Relaxed structures: KAgCdS2

In KAgCdS2, every Cd atom was replaced by Mg or Zn. Each began in the structure of KAgCdS2, and the atoms and the lattice relaxed within its symmetry.

KAgCdS2 (P2/c), relaxed in AM05 (VASP):
{"group": "P2/c", "cell": {"a": 7.136, "b": 5.514, "c": 6.949, "beta": 103.99}, "sites": [["Ag", "2b", 0.5, 0.5, 0], ["Cd", "2f", 0.5, 0.0045, 0.75], ["K", "2e", 0, 0.2802, 0.25], ["S", "4g", 0.2681, 0.1954, 0.9448]]}

KAgCdS2 (P2/c), relaxed in r2SCAN+D4+SOC (our DFT code):
{"group": "P2/c", "cell": {"a": 7.092, "b": 5.456, "c": 6.897, "beta": 104.61}, "sites": [["Ag", "2b", 0.5, 0.5, 0], ["Cd", "2f", 0.5, 0.0054, 0.75], ["K", "2e", 0, 0.2883, 0.25], ["S", "4g", 0.2602, 0.1939, 0.9405]]}

KAgCdS2 (P2/c), relaxed in LDA (CP2K):
{"group": "P2/c", "cell": {"a": 6.884, "b": 5.217, "c": 6.948, "beta": 104.52}, "sites": [["Ag", "2b", 0.5, 0.5, 0], ["Cd", "2f", 0.5, 0.008, 0.75], ["K", "2e", 0, 0.2982, 0.25], ["S", "4g", 0.2518, 0.1889, 0.9427]]}

KAgMgS2 (P2/c), relaxed in AM05 (VASP):
{"group": "P2/c", "cell": {"a": 7.18, "b": 5.754, "c": 6.407, "beta": 105.59}, "sites": [["Ag", "2b", 0.5, 0.5, 0], ["K", "2e", 0, 0.265, 0.25], ["Mg", "2f", 0.5, 0.0035, 0.75], ["S", "4g", 0.2784, 0.1949, 0.9347]]}

KAgMgS2 (P2/c), relaxed in LDA (CP2K) (doubtful: it relaxed to a cell whose proportions differ from the given one's by over 8%):
{"group": "P2/c", "cell": {"a": 6.955, "b": 5.502, "c": 6.388, "beta": 106.39}, "sites": [["Ag", "2b", 0.5, 0.5, 0], ["K", "2e", 0, 0.2849, 0.25], ["Mg", "2f", 0.5, 0.0009, 0.75], ["S", "4g", 0.2621, 0.1929, 0.9275]]}

KAgZnS2 (started in P2/c), relaxed in PBEsol (our DFT code) (doubtful: it relaxed to a cell whose proportions differ from the given one's by over 8%):
{"group": "Cmme", "cell": {"a": 5.759, "b": 13.036, "c": 6.271}, "sites": [["Ag", "4d", 0, 0, 0.5], ["K", "4g", 0, 0.25, 0.23], ["S", "8m", 0, 0.1075, 0.8011], ["Zn", "4a", 0.25, 0, 0]]}

KAgZnS2 (P2/c), relaxed in AM05 (VASP):
{"group": "P2/c", "cell": {"a": 7.216, "b": 6.314, "c": 5.819, "beta": 113.68}, "sites": [["Ag", "2b", 0.5, 0.5, 0], ["K", "2e", 0, 0.2265, 0.25], ["S", "4g", 0.2907, 0.1988, 0.8957], ["Zn", "2f", 0.5, 0, 0.25]]}

KAgZnS2 (P2/c), relaxed in r2SCAN+D4+SOC (our DFT code):
{"group": "P2/c", "cell": {"a": 7.171, "b": 6.282, "c": 5.766, "beta": 113.69}, "sites": [["Ag", "2b", 0.5, 0.5, 0], ["K", "2e", 0, 0.2337, 0.75], ["S", "4g", 0.2841, 0.1973, 0.3921], ["Zn", "2f", 0.5, 0, 0.75]]}

KAgZnS2 (P2/c), relaxed in LDA (CP2K):
{"group": "P2/c", "cell": {"a": 6.961, "b": 6.219, "c": 5.643, "beta": 113.85}, "sites": [["Ag", "2b", 0.5, 0.5, 0], ["K", "2e", 0, 0.235, 0.25], ["S", "4g", 0.2788, 0.1989, 0.8897], ["Zn", "2f", 0.5, 0, 0.25]]}

KAgZnS2 (P2/c), held on the lattice of KAgCdS2, relaxed in r2SCAN (our DFT code):
{"group": "P2/c", "cell": {"a": 7.143, "b": 5.518, "c": 6.936, "beta": 104.35}, "sites": [["Ag", "2b", 0.5, 0.5, 0], ["K", "2e", 0, 0.2724, 0.25], ["S", "4g", 0.2889, 0.1679, 0.9527], ["Zn", "2f", 0.5, 0.0023, 0.75]]}

KAgZnS2 (P2/c), held on the lattice of KAgCdS2, relaxed in PBEsol (our DFT code):
{"group": "P2/c", "cell": {"a": 7.051, "b": 5.418, "c": 6.896, "beta": 104.47}, "sites": [["Ag", "2b", 0.5, 0.5, 0], ["K", "2e", 0, 0.2785, 0.25], ["S", "4g", 0.2862, 0.1674, 0.9519], ["Zn", "2f", 0.5, 0.0032, 0.75]]}

KAgZnS2 (P2/c), held on the lattice of KAgCdS2, relaxed in AM05 (VASP):
{"group": "P2/c", "cell": {"a": 7.136, "b": 5.518, "c": 6.949, "beta": 103.96}, "sites": [["Ag", "2b", 0.5, 0.5, 0], ["K", "2e", 0, 0.2644, 0.25], ["S", "4g", 0.2931, 0.1697, 0.955], ["Zn", "2f", 0.5, 0.0026, 0.75]]}

KAgZnS2 (P2/c), held on the lattice of KAgCdS2, relaxed in r2SCAN+D4+SOC (our DFT code):
{"group": "P2/c", "cell": {"a": 7.093, "b": 5.456, "c": 6.897, "beta": 104.61}, "sites": [["Ag", "2b", 0.5, 0.5, 0], ["K", "2e", 0, 0.2818, 0.25], ["S", "4g", 0.2851, 0.1672, 0.9508], ["Zn", "2f", 0.5, 0.0027, 0.75]]}

KAgZnS2 (P2/c), held on the lattice of KAgCdS2, relaxed in LDA (CP2K):
{"group": "P2/c", "cell": {"a": 6.885, "b": 5.22, "c": 6.943, "beta": 104.54}, "sites": [["Ag", "2b", 0.5, 0.5, 0], ["K", "2e", 0, 0.3009, 0.25], ["S", "4g", 0.2778, 0.1602, 0.954], ["Zn", "2f", 0.5, 0.0059, 0.75]]}
